Monoclinic In2Ga3BAl2P8 from first principles

In2Ga3BAl2P8 was derived from InGa2AlP4 (Amm2; itself made from GaAlP2 by substitution) by replacing 25% of the Ga by B in an ordered pattern.

Method
Structure relaxed by r2SCAN in our DFT code. Also run on that structure: the hybrid PBEsol0 (our DFT code). Relaxed separately: PBEsol (our DFT code).

Computing times, on virtual CPUs of a shared Intel Xeon (Granite Rapids) server
Method | k-points | One run
r2SCAN (our DFT code) | 6×3×3 | 3.2 min on 2 CPUs
r2SCAN (VASP) | 6×3×3 | not given
PBEsol (our DFT code) | 6×3×3 | 3.4 min on 1 CPU
SCAN (VASP) | 6×3×3 | not given
PBEsol0 (our DFT code) | 4×2×2 | 9.7 min on 2 CPUs
One run is the wall time to compute the 16-atom cell from scratch, at fixed geometry with those k-points, plus any analysis of its bands, orbitals and charges, which differs between methods.

The formation energy's elemental references include orthorhombic P.

Properties
Property | Method and value
Band gap (eV) | r2SCAN gives 1.04, PBEsol0 gives 2.15, PBEsol gives 0.68
Formation energy (eV/atom) | r2SCAN gives −0.412, PBEsol gives −0.289
Volume per atom (Å³) | r2SCAN gives 20.40, PBEsol gives 20.17
Bulk modulus (GPa) | PBEsol gives 84

In r2SCAN the gap is nearly direct; the valence edge is mainly P p.

Stability
At 0 K, PBEsol finds no imaginary vibration at the zone centre. Its r2SCAN energy of mixing from InGa2AlP4 and InB2AlP4 in the Amm2 structure is +21 meV/atom.

Structure
Monoclinic, Pm (No. 6), with a = 7.699 Å, b = 3.845 Å, c = 11.673 Å, β = 109.2°
Al 1b (0.141, 1/2, 0.2540), 1b (0.384, 1/2, 0.7452)
P 1a (0.674, 0, 0.4061), 1b (0.300, 1/2, 0.1134), 1a (0.218, 0, 0.3823), 1b (0.826, 1/2, 0.1343), 1a (0.934, 0, 0.8812), 1b (0.528, 1/2, 0.5932), 1a (0.448, 0, 0.8727), 1b (0.076, 1/2, 0.6225)
B 1a (0.486, 0, 0.4940)
Ga 1a (0.008, 0, 0.5019), 1a (0.756, 0, 0.0086), 1a (0.249, 0, 0.9913)
In 1b (0.619, 1/2, 0.2618), 1b (0.853, 1/2, 0.7375)